Relaxed structures: PbO2

In PbO2, one O atom in 16 (4-fold site) was replaced by H, Si or Br. All runs used one cell of 24 atoms, in which the atoms and the lattice relaxed.

H substituting for O (4-fold site) in PbO2 (Pnma), 1 in 16, relaxed in r2SCAN:
24
Lattice="-0.0045 3.67 5.6427 -0.0045 -3.67 5.6427 8.0293 0 -0.0068" pbc="T T T"
Pb 5.271 0.918 1.907
H 3.525 0.918 1.961
O 1.402 -0.735 2.121
O 4.835 -0.984 3.397
O 6.808 0.918 3.459
Pb 2.705 -1.029 3.835
Pb 6.642 -0.891 4.75
O 2.77 0.918 4.832
Pb 6.642 2.726 4.75
O 0.805 -1.015 5.064
O 0.805 2.85 5.064
O 2.918 -2.753 5.166
O 6.964 -2.753 6.215
O 7.254 0.918 6.222
O 5.119 -0.782 6.292
O 5.119 2.617 6.292
Pb 1.102 -2.753 6.458
Pb 1.339 0.918 6.549
Pb 5.341 0.918 7.612
O 1.397 -1.1 7.763
O 3.042 0.918 7.981
O 4.83 -0.851 9.039
O 6.908 0.918 9.133
Pb 2.7 -0.806 9.478

H substituting for O (4-fold site) in PbO2 (Pnma), 1 in 16, relaxed in PBEsol:
24
Lattice="-0.0098 3.6473 5.6482 -0.0098 -3.6473 5.6482 8.0745 0 -0.0143" pbc="T T T"
Pb 5.29 0.912 1.913
H 3.514 0.912 1.958
O 1.386 -0.743 2.126
O 4.864 -0.979 3.397
O 6.852 0.912 3.452
Pb 2.72 -1.02 3.823
Pb 6.674 -0.887 4.761
O 2.82 0.912 4.841
Pb 6.674 2.71 4.761
O 0.817 -0.98 5.073
O 0.817 2.804 5.073
O 2.932 -2.735 5.171
O 7.008 -2.735 6.211
O 7.266 0.912 6.222
O 5.127 -0.792 6.295
O 5.127 2.615 6.295
Pb 1.11 -2.735 6.455
Pb 1.338 0.912 6.532
Pb 5.368 0.912 7.621
O 1.376 -1.081 7.774
O 3.058 0.912 7.98
O 4.854 -0.845 9.045
O 6.955 0.912 9.136
Pb 2.711 -0.803 9.471

H substituting for O (4-fold site) in PbO2 (Pnma), 1 in 16, relaxed in HSE06:
24
Lattice="-0.008 3.6787 5.6218 -0.008 -3.6787 5.6218 8.0047 0 -0.0118" pbc="T T T"
H 3.567 0.92 1.842
Pb 5.281 0.92 1.937
O 1.469 -0.72 2.052
O 4.79 -0.963 3.408
O 6.756 0.92 3.496
Pb 2.676 -1.033 3.807
Pb 6.609 -0.889 4.757
O 2.685 0.92 4.789
Pb 6.609 2.728 4.757
O 0.767 -1.059 4.999
O 0.767 2.899 4.999
O 2.872 -2.759 5.108
O 6.935 -2.759 6.227
O 7.292 0.92 6.226
O 5.156 -0.754 6.307
O 5.156 2.593 6.307
Pb 1.082 -2.759 6.395
Pb 1.354 0.92 6.523
Pb 5.308 0.92 7.617
O 1.461 -1.119 7.674
O 3.03 0.92 7.947
O 4.782 -0.876 9.03
O 6.794 0.92 9.15
Pb 2.668 -0.806 9.428

Si substituting for O (4-fold site) in PbO2 (Pnma), 1 in 16, relaxed in r2SCAN:
24
Lattice="0.4587 3.6558 5.7677 0.4587 -3.6558 5.7677 9.1787 0 0.6594" pbc="T T T"
Si 3.47 0.914 1.814
Pb 6.07 0.914 2.36
O 2.945 -0.428 2.459
O 7.803 0.914 3.602
O 5.75 -0.965 4.111
Pb 3.572 -1.013 4.486
Pb 7.699 -0.842 5.18
Pb 7.699 2.67 5.18
O 1.616 -1.077 5.314
O 1.616 2.905 5.314
O 3.603 0.914 5.393
O 4.012 -2.742 5.984
O 8.725 0.914 6.036
O 8.153 -2.742 6.376
Pb 1.559 0.914 6.607
Pb 1.006 -2.742 6.732
O 6.55 -0.663 7.023
O 6.55 2.491 7.023
O 3.404 -1.4 8.227
Pb 6.456 0.914 8.434
O 4.29 0.914 9.028
O 8.364 0.914 9.524
O 6.208 -0.862 9.879
Pb 4.031 -0.815 10.253

Si substituting for O (4-fold site) in PbO2 (Pnma), 1 in 16, relaxed in PBEsol:
24
Lattice="0.4594 3.6601 5.767 0.4594 -3.6601 5.767 9.092 0 0.6673" pbc="T T T"
Si 3.422 0.915 1.816
Pb 6.024 0.915 2.386
O 2.877 -0.438 2.453
O 7.799 0.915 3.606
O 5.714 -0.952 4.091
Pb 3.537 -1.013 4.48
Pb 7.658 -0.848 5.193
Pb 7.658 2.678 5.193
O 1.573 -1.069 5.319
O 1.573 2.899 5.319
O 3.579 0.915 5.401
O 3.985 -2.745 5.975
O 8.629 0.915 6.095
O 8.086 -2.745 6.392
Pb 1.555 0.915 6.626
Pb 1.012 -2.745 6.749
O 6.468 -0.684 7.021
O 6.468 2.514 7.021
O 3.336 -1.392 8.22
Pb 6.428 0.915 8.42
O 4.246 0.915 9.011
O 8.334 0.915 9.526
O 6.174 -0.878 9.858
Pb 3.996 -0.817 10.247

Si substituting for O (4-fold site) in PbO2 (Pnma), 1 in 16, relaxed in HSE06:
24
Lattice="0.4801 3.6238 5.7773 0.4801 -3.6238 5.7773 9.3136 0 0.6838" pbc="T T T"
Si 3.529 0.906 1.83
Pb 6.157 0.906 2.361
O 3.035 -0.431 2.495
O 7.84 0.906 3.634
O 5.828 -0.959 4.168
Pb 3.655 -1.002 4.504
Pb 7.757 -0.826 5.204
Pb 7.757 2.638 5.204
O 1.719 -1.078 5.313
O 1.719 2.89 5.313
O 3.659 0.906 5.401
O 4.083 -2.718 6.015
O 8.858 0.906 5.981
O 8.284 -2.718 6.379
Pb 1.57 0.906 6.546
Pb 1.029 -2.718 6.689
O 6.704 -0.64 7.078
O 6.704 2.452 7.078
O 3.515 -1.381 8.272
Pb 6.565 0.906 8.5
O 4.439 0.906 9.082
O 8.435 0.906 9.587
O 6.308 -0.853 9.945
Pb 4.136 -0.81 10.281

Br substituting for O (4-fold site) in PbO2 (Pnma), 1 in 16, relaxed in r2SCAN:
24
Lattice="0.3451 3.4454 5.6527 0.3451 -3.4454 5.6527 9.7324 0 0.4977" pbc="T T T"
Br 4.329 0.861 1.884
O 1.658 -0.923 1.962
Pb 7.059 0.861 2.644
Pb 3.094 -0.959 3.653
O 6.543 -0.786 3.989
O 8.812 0.861 3.987
O 1.085 -0.896 4.93
O 3.245 0.861 4.857
O 1.085 2.619 4.93
O 3.202 -2.584 5.107
Pb 8.469 -0.843 5.314
Pb 8.469 2.566 5.314
Pb 1.483 0.861 6.263
Pb 1.471 -2.584 6.406
O 9.074 -2.584 6.806
O 9.081 0.861 6.753
O 7.005 -0.839 6.923
O 7.005 2.562 6.923
O 2.003 -0.799 7.614
O 4.642 0.861 8.371
Pb 6.991 0.861 8.359
Pb 3.439 -0.764 9.305
O 6.888 -0.937 9.641
O 8.936 0.861 9.7

Br substituting for O (4-fold site) in PbO2 (Pnma), 1 in 16, relaxed in PBEsol:
24
Lattice="0.3382 3.4457 5.6649 0.3382 -3.4457 5.6649 9.6624 0 0.4913" pbc="T T T"
Br 4.285 0.861 1.89
O 1.636 -0.923 1.971
Pb 7.008 0.861 2.649
Pb 3.081 -0.957 3.663
O 6.474 -0.784 3.999
O 8.762 0.861 3.985
O 1.085 -0.898 4.938
O 3.252 0.861 4.879
O 1.085 2.621 4.938
O 3.227 -2.584 5.129
Pb 8.388 -0.844 5.318
Pb 8.388 2.567 5.318
Pb 1.481 0.861 6.275
Pb 1.476 -2.584 6.416
O 8.998 -2.584 6.798
O 8.991 0.861 6.761
O 6.912 -0.851 6.933
O 6.912 2.574 6.933
O 1.974 -0.8 7.636
O 4.601 0.861 8.369
Pb 6.948 0.861 8.365
Pb 3.419 -0.766 9.328
O 6.812 -0.939 9.664
O 8.871 0.861 9.698

Br substituting for O (4-fold site) in PbO2 (Pnma), 1 in 16, relaxed in HSE06:
24
Lattice="0.2905 3.4069 5.6156 0.2905 -3.4069 5.6156 9.9131 0 0.3894" pbc="T T T"
Br 4.424 0.852 1.818
O 1.72 -0.911 1.858
Pb 7.175 0.852 2.581
Pb 3.106 -0.949 3.536
O 6.631 -0.763 3.943
O 8.871 0.852 3.919
O 3.191 0.852 4.715
O 1.029 -0.89 4.852
O 1.029 2.594 4.852
O 3.142 -2.555 4.976
Pb 8.567 -0.83 5.25
Pb 8.567 2.533 5.25
Pb 1.441 0.852 6.127
Pb 1.415 -2.555 6.266
O 9.248 0.852 6.594
O 9.202 -2.555 6.701
O 7.146 -0.808 6.882
O 7.146 2.512 6.882
O 2.011 -0.792 7.473
O 4.662 0.852 8.307
Pb 6.963 0.852 8.336
Pb 3.396 -0.754 9.152
O 6.922 -0.94 9.559
O 8.924 0.852 9.618
